Relaxed structures: Al4Se3S

One point defect at a time was put into Al4Se3S: Al vacancy (site 1 of 4); Al interstitial. The perfect cell has 32 atoms. Its lattice was held, and the atoms relaxed.

A neutral Al vacancy (site 1 of 4) in Al4Se3S (P3m1), 32-atom cell, relaxed in PBE+D3(BJ) (VASP):
{"group": "P3m1", "cell": {"a": 7.368, "c": 16.121}, "sites": [["Al", "1a", 0, 0, 0.4864], ["Al", "1c", "2/3", "1/3", 0.0801], ["Al", "1c", "2/3", "1/3", 0.9207], ["Al", "3d", 0.1681, 0.3362, 0.0802], ["Al", "3d", 0.1684, 0.3367, 0.9204], ["Al", "3d", 0.5053, 0.0105, 0.4137], ["Al", "3d", 0.508, 0.0161, 0.5728], ["S", "1c", "2/3", "1/3", 0.3439], ["S", "3d", 0.153, 0.306, 0.3782], ["Se", "1b", "1/3", "2/3", 0.1571], ["Se", "1b", "1/3", "2/3", 0.8431], ["Se", "1c", "2/3", "1/3", 0.6573], ["Se", "3d", 0.1472, 0.2944, 0.6129], ["Se", "3d", 0.3323, 0.1661, 0.8469], ["Se", "3d", 0.3324, 0.1662, 0.1538]]}

A neutral Al interstitial in Al4Se3S (P3m1), 32-atom cell, spin-polarized, relaxed in PBE+D3(BJ) (VASP):
33
Lattice="3.6841 -6.381 0 3.6841 6.381 0 0 0 16.1211" pbc="T T T"
Al 3.725 4.269 1.051
Al 3.765 -2.136 1.244
Al 5.608 1.057 1.244
Al 1.914 1.06 1.578
Se 5.632 -1.086 2.375
Se 3.685 -4.216 2.53
Se 1.886 -1.157 2.491
Se 3.82 2.193 2.491
S 3.721 -2.104 5.632
S 1.879 1.082 5.641
S 5.559 1.08 5.633
S 3.719 4.274 5.633
Al 1.878 -3.171 6.631
Al 0.031 0.018 6.636
Al 3.722 0.018 6.643
Al 1.877 3.215 6.636
Al 1.88 -3.174 9.2
Al 0.032 0.017 9.2
Al 3.722 0.015 9.212
Al 1.876 3.212 9.2
Se 3.718 -2.114 10.407
Se 1.873 1.084 10.389
Se 5.565 1.085 10.406
Se 3.721 4.271 10.395
Se 1.937 -0.919 13.519
Se 3.639 2.03 13.521
Se 5.553 -1.041 13.602
Se 3.801 -4.283 13.788
Al 3.857 4.193 14.534
Al 3.655 -2.034 14.83
Al 5.465 1.099 14.83
Al 0.788 0.173 15.489
Al 2.119 2.482 15.491
